KFeSe3 (R-3m)

This crystal was modelled from LiFeO3 (R-3) by replacing Li by K, then replacing O by Se.

Structure relaxed by PBEsol in the program VASP.

Computing times, on virtual CPUs of a shared Intel Xeon server
Method | k-points | One run
PBEsol (VASP) | 5×5×5 | not given
TASK (VASP) | 5×5×5 | not given
HSE06 (VASP) | 3×3×3 | not given
PBEsol+DMFT (w2dynamics) | 6×6×6 | 11 min on 8 CPUs
One run is the wall time to compute the 10-atom cell from scratch, at fixed geometry with those k-points, plus any analysis of its bands, orbitals and charges, which differs between methods. DMFT's k-points and times are for primitive cells, which can have fewer atoms, and one run covers its bands and all the iterations of its loop.

The spins were started antiparallel, and another order may lie lower.

The crystal is trigonal (R-3m). Its primitive cell in extended XYZ format, in Å:
10
Lattice="3.166 1.8279 6.9045 -3.166 1.8279 6.9045 0 -3.6558 6.9045" pbc="T T T"
K 0 0 18.312
K 0 0 2.403
Se 0 1.842 8.37
Se 0 -1.842 12.344
Se 1.595 -0.921 8.37
Se -1.595 0.921 12.344
Se -1.595 -0.921 8.37
Se 1.595 0.921 12.344
Fe 0 0 13.784
Fe 0 0 6.929

Fe has 6 Se at 2.34 to 2.35 Å.

Property | PBEsol
Formation energy (eV/atom) | −0.493
Spin moment per atom (μB) | 0.05
Volume per atom (Å³) | 23.97

It has no band gap in PBEsol. r2SCAN in the program VASP has no result, as it relaxes the crystal to another structure. Dynamical mean-field theory (PBEsol+DMFT in w2dynamics; U = 7.2 eV and J = 0.82 eV on Fe d; a static U of 3 eV on Se p) describes the paramagnet at 600 K. Such results depend on U and J, and some true Mott insulators stay metals. The paramagnet is a semimetal, or has a gap too narrow to survive at this temperature. It has unscreened d moments of up to 0.8 μB.